Relaxed structures: W2Mo2Se7Te

Biaxial strain was applied to W2Mo2Se7Te in the (0001) plane. Positive strain is tensile. The atoms and the rest of the lattice relaxed, so that the only stress is the imposed one.

W2Mo2Se7Te (P3m1), +1% biaxial strain in the (0001) plane, relaxed in PBE+D3(BJ) (VASP):
{"group": "P3m1", "cell": {"a": 3.338, "c": 25.672}, "sites": [["Mo", "1a", 0, 0, 0.6269], ["Mo", "1b", "1/3", "2/3", 0.3818], ["Se", "1a", 0, 0, 0.4457], ["Se", "1a", 0, 0, 0.8087], ["Se", "1a", 0, 0, 0.9385], ["Se", "1b", "1/3", "2/3", 0.0561], ["Se", "1b", "1/3", "2/3", 0.1859], ["Se", "1b", "1/3", "2/3", 0.5624], ["Se", "1b", "1/3", "2/3", 0.6913], ["Te", "1a", 0, 0, 0.308], ["W", "1a", 0, 0, 0.121], ["W", "1b", "1/3", "2/3", 0.8736]]}

W2Mo2Se7Te (P3m1), +2% biaxial strain in the (0001) plane, relaxed in PBE+D3(BJ) (VASP):
{"group": "P3m1", "cell": {"a": 3.371, "c": 25.572}, "sites": [["Mo", "1a", 0, 0, 0.6269], ["Mo", "1b", "1/3", "2/3", 0.3818], ["Se", "1a", 0, 0, 0.4455], ["Se", "1a", 0, 0, 0.8089], ["Se", "1a", 0, 0, 0.9382], ["Se", "1b", "1/3", "2/3", 0.0564], ["Se", "1b", "1/3", "2/3", 0.1857], ["Se", "1b", "1/3", "2/3", 0.5625], ["Se", "1b", "1/3", "2/3", 0.6911], ["Te", "1a", 0, 0, 0.3083], ["W", "1a", 0, 0, 0.121], ["W", "1b", "1/3", "2/3", 0.8736]]}

W2Mo2Se7Te (P3m1), +3% biaxial strain in the (0001) plane, relaxed in PBE+D3(BJ) (VASP):
{"group": "P3m1", "cell": {"a": 3.404, "c": 25.473}, "sites": [["Mo", "1a", 0, 0, 0.6268], ["Mo", "1b", "1/3", "2/3", 0.3818], ["Se", "1a", 0, 0, 0.4452], ["Se", "1a", 0, 0, 0.8092], ["Se", "1a", 0, 0, 0.9381], ["Se", "1b", "1/3", "2/3", 0.0566], ["Se", "1b", "1/3", "2/3", 0.1856], ["Se", "1b", "1/3", "2/3", 0.5627], ["Se", "1b", "1/3", "2/3", 0.6909], ["Te", "1a", 0, 0, 0.3085], ["W", "1a", 0, 0, 0.1211], ["W", "1b", "1/3", "2/3", 0.8736]]}

W2Mo2Se7Te (P3m1), +3% biaxial strain in the (0001) plane, other dimensions held, relaxed in PBE+D3(BJ) (VASP):
{"group": "P3m1", "cell": {"a": 3.404, "c": 25.772}, "sites": [["Mo", "1a", 0, 0, 0.6268], ["Mo", "1b", "1/3", "2/3", 0.3817], ["Se", "1a", 0, 0, 0.4445], ["Se", "1a", 0, 0, 0.8099], ["Se", "1a", 0, 0, 0.9374], ["Se", "1b", "1/3", "2/3", 0.0574], ["Se", "1b", "1/3", "2/3", 0.185], ["Se", "1b", "1/3", "2/3", 0.5633], ["Se", "1b", "1/3", "2/3", 0.6902], ["Te", "1a", 0, 0, 0.3091], ["W", "1a", 0, 0, 0.1212], ["W", "1b", "1/3", "2/3", 0.8737]]}
